Relaxed structures: SnGeSSe

Biaxial strain was applied to SnGeSSe in the (001) plane. Positive strain is tensile. Indices refer to the conventional cell of the ordered crystal (Pmc21). The atoms and the rest of the lattice relaxed, so that the only stress is the imposed one.

SnGeSSe (Pmc21), -2% biaxial strain in the (001) plane, relaxed in rev-vdW-DF2 (VASP):
{"group": "Pmc2_1", "cell": {"a": 3.836, "b": 4.405, "c": 11.097}, "sites": [["Ge", "2a", 0, 0.0975, 0.6201], ["S", "2b", 0.5, 0.2569, 0.1448], ["Se", "2a", 0, 0.2184, 0.8471], ["Sn", "2b", 0.5, 0.3424, 0.388]]}

SnGeSSe (Pmc21), -1% biaxial strain in the (001) plane, relaxed in rev-vdW-DF2 (VASP):
{"group": "Pmc2_1", "cell": {"a": 3.875, "b": 4.449, "c": 11.043}, "sites": [["Ge", "2a", 0, 0.0968, 0.6201], ["S", "2b", 0.5, 0.2525, 0.1447], ["Se", "2a", 0, 0.2208, 0.8481], ["Sn", "2b", 0.5, 0.3456, 0.3871]]}

SnGeSSe (Pmc21), +1% biaxial strain in the (001) plane, relaxed in rev-vdW-DF2 (VASP):
{"group": "Pmc2_1", "cell": {"a": 3.953, "b": 4.539, "c": 10.928}, "sites": [["Ge", "2a", 0, 0.0939, 0.6195], ["S", "2b", 0.5, 0.2442, 0.1446], ["Se", "2a", 0, 0.2256, 0.8493], ["Sn", "2b", 0.5, 0.3536, 0.3866]]}

SnGeSSe (Pmc21), +2% biaxial strain in the (001) plane, relaxed in rev-vdW-DF2 (VASP):
{"group": "Pmc2_1", "cell": {"a": 3.993, "b": 4.584, "c": 10.866}, "sites": [["Ge", "2a", 0, 0.0923, 0.619], ["S", "2b", 0.5, 0.2399, 0.1448], ["Se", "2a", 0, 0.2289, 0.8497], ["Sn", "2b", 0.5, 0.3572, 0.3866]]}

SnGeSSe (Pmc21), +2% biaxial strain in the (001) plane, other dimensions held, relaxed in rev-vdW-DF2 (VASP):
{"group": "Pmc2_1", "cell": {"a": 3.993, "b": 4.584, "c": 10.987}, "sites": [["Ge", "2a", 0, 0.0935, 0.6207], ["S", "2b", 0.5, 0.24, 0.1454], ["Se", "2a", 0, 0.2282, 0.8491], ["Sn", "2b", 0.5, 0.3564, 0.3848]]}
